Crystal record: Ge3Si5C4 (P3m1)

The starting structure is that of Si (P6_3/mmc), with 1/3 of the Si replaced by C and 1/4 of the Si replaced by Ge in one ordered arrangement.

How was it computed?
We optimised the atoms and lattice with plane-wave PBE in GPAW, keeping the symmetry. For comparison we relaxed it with PBEsol (VASP).

Computing times, on virtual CPUs of a shared server
Method | k-points | One run
PBE (GPAW) | 11×11×2 | 2.4 min on 2 CPUs
PBEsol (VASP) | 11×11×2 | not given
rSCAN (GPAW) | 11×11×2 | 3 min on 4 CPUs
One run is the wall time to compute the 12-atom cell from scratch, at fixed geometry with those k-points, plus any analysis of its bands, orbitals and charges, which differs between methods.

A machine-learned potential finds that this structure, once disturbed, distorts and gains at least 95 meV per atom. The density of states is a broadened average over interpolated bands, and can be 20% or more from the value at the Fermi level itself. The formation energy's elemental references include diamond-cubic C.

Where are the atoms?
The crystal is trigonal (P3m1). Its primitive cell in POSCAR format:
Ge3Si5C4
1.0
3.4461 0 0
-1.723 2.9844 0
0 0 17.4533
C Si Ge
4 5 3
Direct
0.6667 0.3333 0.0205
0.6667 0.3333 0.4993
0 0 0.642
0.6667 0.3333 0.6679
0 0 0.1893
0.6667 0.3333 0.1302
0.6667 0.3333 0.3904
0 0 0.5333
0.6667 0.3333 0.7758
0 0 0.325
0 0 0.8424
0 0 0.9838

What does the calculation predict?
Property | PBE | PBEsol
Formation energy (eV/atom) | 0.759 | 0.740
Volume per atom (Å³) | 14.96 | 14.31
Density of states within 0.4 eV of E_F (states/eV per atom) | 0.22 | 0.26

It has no band gap in PBE. The machine-learned potential SevenNet-0 has no result, as it relaxes the crystal to another structure.

What is known of its stability?
In PBE it is unstable against its elements.